Relaxed structures: CaI2

A uniaxial stress strained CaI2 along [010]. Positive strain is tensile. The atoms and the rest of the lattice relaxed, so that the only stress is the imposed one.

CaI2 (Pnnm), relaxed in LDA (VASP):
{"group": "Pnnm", "cell": {"a": 6.877, "b": 7.398, "c": 4.462}, "sites": [["Ca", "2a", 0, 0, 0], ["I", "4g", 0.2472, 0.3463, 0]]}

CaI2 (Pnnm), -0.8% uniaxial strain along [010], relaxed in PBEsol (our DFT code):
{"group": "Pnnm", "cell": {"a": 7.039, "b": 7.424, "c": 4.56}, "sites": [["Ca", "2a", 0, 0, 0], ["I", "4g", 0.2466, 0.8448, 0.5]]}

CaI2 (Pnnm), -0.8% uniaxial strain along [010], relaxed in LDA (VASP):
{"group": "Pnnm", "cell": {"a": 6.911, "b": 7.337, "c": 4.472}, "sites": [["Ca", "2a", 0, 0, 0], ["I", "4g", 0.2479, 0.3471, 0]]}

CaI2 (Pnnm), -0.8% uniaxial strain along [010], relaxed in r2SCAN (our DFT code):
{"group": "Pnnm", "cell": {"a": 7.17, "b": 7.533, "c": 4.631}, "sites": [["Ca", "2a", 0, 0, 0], ["I", "4g", 0.2409, 0.8398, 0.5]]}

CaI2 (Pnnm), +0.8% uniaxial strain along [010], relaxed in PBEsol (our DFT code):
{"group": "Pnnm", "cell": {"a": 6.977, "b": 7.543, "c": 4.541}, "sites": [["Ca", "2a", 0, 0, 0], ["I", "4g", 0.2474, 0.843, 0.5]]}

CaI2 (Pnnm), +0.8% uniaxial strain along [010], relaxed in LDA (VASP):
{"group": "Pnnm", "cell": {"a": 6.847, "b": 7.456, "c": 4.453}, "sites": [["Ca", "2a", 0, 0, 0], ["I", "4g", 0.2469, 0.3451, 0]]}

CaI2 (Pnnm), +0.8% uniaxial strain along [010], relaxed in r2SCAN (our DFT code):
{"group": "Pnnm", "cell": {"a": 7.11, "b": 7.655, "c": 4.611}, "sites": [["Ca", "2a", 0, 0, 0], ["I", "4g", 0.242, 0.8389, 0.5]]}

CaI2 (Pnnm), +1.6% uniaxial strain along [010], relaxed in PBEsol (our DFT code):
{"group": "Pnnm", "cell": {"a": 6.946, "b": 7.603, "c": 4.531}, "sites": [["Ca", "2a", 0, 0, 0], ["I", "4g", 0.2478, 0.8422, 0.5]]}

CaI2 (Pnnm), +1.6% uniaxial strain along [010], relaxed in LDA (VASP):
{"group": "Pnnm", "cell": {"a": 6.815, "b": 7.515, "c": 4.444}, "sites": [["Ca", "2a", 0, 0, 0], ["I", "4g", 0.2465, 0.3442, 0]]}

CaI2 (Pnnm), +1.6% uniaxial strain along [010], relaxed in r2SCAN (our DFT code):
{"group": "Pnnm", "cell": {"a": 7.081, "b": 7.715, "c": 4.601}, "sites": [["Ca", "2a", 0, 0, 0], ["I", "4g", 0.2425, 0.8384, 0.5]]}

CaI2 (Pnnm), +1.6% uniaxial strain along [010], other dimensions held, relaxed in PBEsol (our DFT code):
{"group": "Pnnm", "cell": {"a": 7.008, "b": 7.603, "c": 4.55}, "sites": [["Ca", "2a", 0, 0, 0], ["I", "4g", 0.2447, 0.8408, 0.5]]}

CaI2 (Pnnm), +1.6% uniaxial strain along [010], other dimensions held, relaxed in LDA (VASP):
{"group": "Pnnm", "cell": {"a": 6.878, "b": 7.515, "c": 4.462}, "sites": [["Ca", "2a", 0, 0, 0], ["I", "4g", 0.2489, 0.3434, 0]]}

CaI2 (Pnnm), +1.6% uniaxial strain along [010], other dimensions held, relaxed in r2SCAN (our DFT code):
{"group": "Pnnm", "cell": {"a": 7.14, "b": 7.715, "c": 4.62}, "sites": [["Ca", "2a", 0, 0, 0], ["I", "4g", 0.2393, 0.8367, 0.5]]}
